Relaxed structures: ScTi2Co3

In ScTi2Co3, one Co atom in 12 (13-fold site) was replaced by Fe, Ir or Au. All runs used one cell of 24 atoms, in which the atoms and the lattice relaxed.

Fe substituting for Co (13-fold site) in ScTi2Co3 (P4/mmm), 1 in 12, spin-polarized, relaxed in r2SCAN (doubtful):
{"group": "I4mm", "cell": {"a": 6.047, "c": 18.429}, "sites": [["Co", "2a", 0, 0, 0.0002], ["Co", "2a", 0, 0, 0.1558], ["Co", "2a", 0, 0, 0.5011], ["Co", "2a", 0, 0, 0.6557], ["Co", "2a", 0, 0, 0.8438], ["Co", "4b", 0, 0.5, 0.0001], ["Co", "4b", 0, 0.5, 0.1555], ["Co", "4b", 0, 0.5, 0.3439], ["Fe", "2a", 0, 0, 0.3465], ["Sc", "8c", 0.2494, 0.2494, 0.2502], ["Ti", "8c", 0.2483, 0.2483, 0.4178], ["Ti", "8c", 0.2498, 0.2498, 0.0814]]}

Fe substituting for Co (13-fold site) in ScTi2Co3 (P4/mmm), 1 in 12, spin-polarized, relaxed in PBEsol:
{"group": "I4mm", "cell": {"a": 5.922, "c": 18.248}, "sites": [["Co", "2a", 0, 0, 0.0008], ["Co", "2a", 0, 0, 0.1563], ["Co", "2a", 0, 0, 0.5004], ["Co", "2a", 0, 0, 0.6539], ["Co", "2a", 0, 0, 0.8457], ["Co", "4b", 0, 0.5, 0.1542], ["Co", "4b", 0, 0.5, 0.3451], ["Co", "4b", 0, 0.5, 0.5], ["Fe", "2a", 0, 0, 0.3453], ["Sc", "8c", 0.2497, 0.2497, 0.7503], ["Ti", "8c", 0.2486, 0.2486, 0.4184], ["Ti", "8c", 0.2498, 0.2498, 0.0811]]}

Ir substituting for Co (13-fold site) in ScTi2Co3 (P4/mmm), 1 in 12, spin-polarized, relaxed in r2SCAN:
{"group": "I4mm", "cell": {"a": 6.073, "c": 18.497}, "sites": [["Co", "2a", 0, 0, 0.0007], ["Co", "2a", 0, 0, 0.1564], ["Co", "2a", 0, 0, 0.5006], ["Co", "2a", 0, 0, 0.6545], ["Co", "2a", 0, 0, 0.8449], ["Co", "4b", 0, 0.5, 0.1553], ["Co", "4b", 0, 0.5, 0.3445], ["Co", "4b", 0, 0.5, 0.4999], ["Ir", "2a", 0, 0, 0.3421], ["Sc", "8c", 0.2478, 0.2478, 0.749], ["Ti", "8c", 0.2469, 0.2469, 0.9196], ["Ti", "8c", 0.2498, 0.2498, 0.5817]]}

Ir substituting for Co (13-fold site) in ScTi2Co3 (P4/mmm), 1 in 12, spin-polarized, relaxed in PBEsol:
{"group": "I4mm", "cell": {"a": 5.907, "c": 18.561}, "sites": [["Co", "2a", 0, 0, 0.0032], ["Co", "2a", 0, 0, 0.1573], ["Co", "2a", 0, 0, 0.4984], ["Co", "2a", 0, 0, 0.6478], ["Co", "2a", 0, 0, 0.8521], ["Co", "4b", 0, 0.5, 0.0002], ["Co", "4b", 0, 0.5, 0.152], ["Co", "4b", 0, 0.5, 0.3479], ["Ir", "2a", 0, 0, 0.3395], ["Sc", "8c", 0.244, 0.244, 0.7486], ["Ti", "8c", 0.2468, 0.2468, 0.9207], ["Ti", "8c", 0.2499, 0.2499, 0.0811]]}

Au substituting for Co (13-fold site) in ScTi2Co3 (P4/mmm), 1 in 12, spin-polarized, relaxed in r2SCAN:
{"group": "I4mm", "cell": {"a": 6.106, "c": 18.596}, "sites": [["Au", "2a", 0, 0, 0.3404], ["Co", "2a", 0, 0, 0.0012], ["Co", "2a", 0, 0, 0.1549], ["Co", "2a", 0, 0, 0.5001], ["Co", "2a", 0, 0, 0.6541], ["Co", "2a", 0, 0, 0.8451], ["Co", "4b", 0, 0.5, 0.0003], ["Co", "4b", 0, 0.5, 0.1553], ["Co", "4b", 0, 0.5, 0.3454], ["Sc", "8c", 0.2447, 0.2447, 0.7471], ["Ti", "8c", 0.242, 0.242, 0.9218], ["Ti", "8c", 0.2495, 0.2495, 0.5817]]}

Au substituting for Co (13-fold site) in ScTi2Co3 (P4/mmm), 1 in 12, spin-polarized, relaxed in PBEsol:
{"group": "I4mm", "cell": {"a": 5.886, "c": 19.0}, "sites": [["Au", "2a", 0, 0, 0.3357], ["Co", "2a", 0, 0, 0.0008], ["Co", "2a", 0, 0, 0.1514], ["Co", "2a", 0, 0, 0.502], ["Co", "2a", 0, 0, 0.6484], ["Co", "2a", 0, 0, 0.8525], ["Co", "4b", 0, 0.5, 0.002], ["Co", "4b", 0, 0.5, 0.1504], ["Co", "4b", 0, 0.5, 0.3542], ["Sc", "8c", 0.2422, 0.2422, 0.7456], ["Ti", "8c", 0.2457, 0.2457, 0.9228], ["Ti", "8c", 0.2499, 0.2499, 0.0806]]}
